Relaxed structures: Ti5NbCN5

One point defect at a time was put into Ti5NbCN5: C-on-N antisite (site 1 of 5); N vacancy (site 5 of 5). The perfect cell has 48 atoms. Its lattice was held, and the atoms relaxed.

A neutral C-on-N antisite (site 1 of 5) in Ti5NbCN5 (P3m1), 48-atom cell, relaxed in r2SCAN:
{"group": "P3m1", "cell": {"a": 6.033, "c": 14.915}, "sites": [["C", "1a", 0, 0, 0.7502], ["C", "1b", "1/3", "2/3", 0.9177], ["C", "3d", 0.5004, 0.0008, 0.7508], ["N", "1a", 0, 0, 0.2472], ["N", "1b", "1/3", "2/3", 0.4299], ["N", "1c", "2/3", "1/3", 0.0816], ["N", "1c", "2/3", "1/3", 0.5826], ["N", "3d", 0.1659, 0.3318, 0.0811], ["N", "3d", 0.1661, 0.3321, 0.5839], ["N", "3d", 0.3294, 0.1647, 0.4223], ["N", "3d", 0.3336, 0.1668, 0.9184], ["N", "3d", 0.5008, 0.0016, 0.2408], ["Nb", "1c", "2/3", "1/3", 0.3343], ["Nb", "3d", 0.1771, 0.3541, 0.3338], ["Ti", "1a", 0, 0, 0.5026], ["Ti", "1a", 0, 0, 0.9999], ["Ti", "1b", "1/3", "2/3", 0.1609], ["Ti", "1b", "1/3", "2/3", 0.669], ["Ti", "1c", "2/3", "1/3", 0.8322], ["Ti", "3d", 0.0021, 0.5011, 0.9984], ["Ti", "3d", 0.167, 0.3339, 0.8333], ["Ti", "3d", 0.3328, 0.1664, 0.1624], ["Ti", "3d", 0.333, 0.1665, 0.6697], ["Ti", "3d", 0.5001, 0.0002, 0.5024]]}

A neutral C-on-N antisite (site 1 of 5) in Ti5NbCN5 (P3m1), 48-atom cell, relaxed in PBEsol:
{"group": "P3m1", "cell": {"a": 5.993, "c": 14.807}, "sites": [["C", "1a", 0, 0, 0.9176], ["C", "1c", "2/3", "1/3", 0.7503], ["C", "3d", 0.167, 0.3341, 0.7508], ["N", "1a", 0, 0, 0.4238], ["N", "1b", "1/3", "2/3", 0.0818], ["N", "1b", "1/3", "2/3", 0.5836], ["N", "1c", "2/3", "1/3", 0.2435], ["N", "3d", 0.0001, 0.5, 0.9181], ["N", "3d", 0.1667, 0.3334, 0.2429], ["N", "3d", 0.3333, "1/6", 0.5838], ["N", "3d", 0.334, 0.167, 0.0811], ["N", "3d", 0.5001, 0.0003, 0.4236], ["Nb", "1b", "1/3", "2/3", 0.334], ["Nb", "3d", 0.3321, 0.1661, 0.3338], ["Ti", "1a", 0, 0, 0.1615], ["Ti", "1a", 0, 0, 0.6689], ["Ti", "1b", "1/3", "2/3", 0.8327], ["Ti", "1c", "2/3", "1/3", 0.5024], ["Ti", "1c", "2/3", "1/3", 0], ["Ti", "3d", 0.0003, 0.5001, 0.6689], ["Ti", "3d", 0.166, 0.3319, 0.9988], ["Ti", "3d", 0.1665, 0.333, 0.5022], ["Ti", "3d", 0.3335, 0.1667, 0.8335], ["Ti", "3d", 0.5004, 0.0008, 0.1624]]}

A neutral N vacancy (site 5 of 5) in Ti5NbCN5 (P3m1), 48-atom cell, relaxed in r2SCAN:
{"group": "P3m1", "cell": {"a": 6.033, "c": 14.915}, "sites": [["C", "1b", "1/3", "2/3", 0.7515], ["C", "3d", 0.3328, 0.1664, 0.7514], ["N", "1a", 0, 0, 0.5833], ["N", "1b", "1/3", "2/3", 0.245], ["N", "1c", "2/3", "1/3", 0.4278], ["N", "1c", "2/3", "1/3", 0.9191], ["N", "3d", 0.0009, 0.5004, 0.584], ["N", "3d", 0.1659, 0.3318, 0.9191], ["N", "3d", 0.1688, 0.3377, 0.4219], ["N", "3d", 0.3283, 0.1642, 0.2394], ["N", "3d", 0.5001, 0.0003, 0.0807], ["Nb", "1a", 0, 0, 0.3346], ["Nb", "3d", 0.5097, 0.0194, 0.3321], ["Ti", "1a", 0, 0, 0.8331], ["Ti", "1b", "1/3", "2/3", 0.0006], ["Ti", "1b", "1/3", "2/3", 0.5025], ["Ti", "1c", "2/3", "1/3", 0.1609], ["Ti", "1c", "2/3", "1/3", 0.6691], ["Ti", "3d", 0.0011, 0.5005, 0.8335], ["Ti", "3d", 0.1667, 0.3334, 0.67], ["Ti", "3d", 0.172, 0.3441, 0.1648], ["Ti", "3d", 0.3321, 0.166, 0.5034], ["Ti", "3d", 0.3435, 0.1718, 0.9971]]}

A neutral N vacancy (site 5 of 5) in Ti5NbCN5 (P3m1), 48-atom cell, relaxed in PBEsol:
{"group": "P3m1", "cell": {"a": 5.993, "c": 14.807}, "sites": [["C", "1b", "1/3", "2/3", 0.7514], ["C", "3d", 0.3328, 0.1664, 0.7513], ["N", "1a", 0, 0, 0.5838], ["N", "1b", "1/3", "2/3", 0.2444], ["N", "1c", "2/3", "1/3", 0.4251], ["N", "1c", "2/3", "1/3", 0.9187], ["N", "3d", 0.0005, 0.5002, 0.5842], ["N", "3d", 0.1659, 0.3318, 0.9189], ["N", "3d", 0.1683, 0.3366, 0.4219], ["N", "3d", 0.3292, 0.1646, 0.2404], ["N", "3d", 0.5002, 0.0004, 0.0808], ["Nb", "1a", 0, 0, 0.3341], ["Nb", "3d", 0.5062, 0.0124, 0.3322], ["Ti", "1a", 0, 0, 0.8337], ["Ti", "1b", "1/3", "2/3", 0.0007], ["Ti", "1b", "1/3", "2/3", 0.5028], ["Ti", "1c", "2/3", "1/3", 0.1611], ["Ti", "1c", "2/3", "1/3", 0.6687], ["Ti", "3d", 0.001, 0.5005, 0.834], ["Ti", "3d", 0.1666, 0.3332, 0.6693], ["Ti", "3d", 0.1724, 0.3449, 0.1653], ["Ti", "3d", 0.3323, 0.1661, 0.5033], ["Ti", "3d", 0.3446, 0.1723, 0.9968]]}
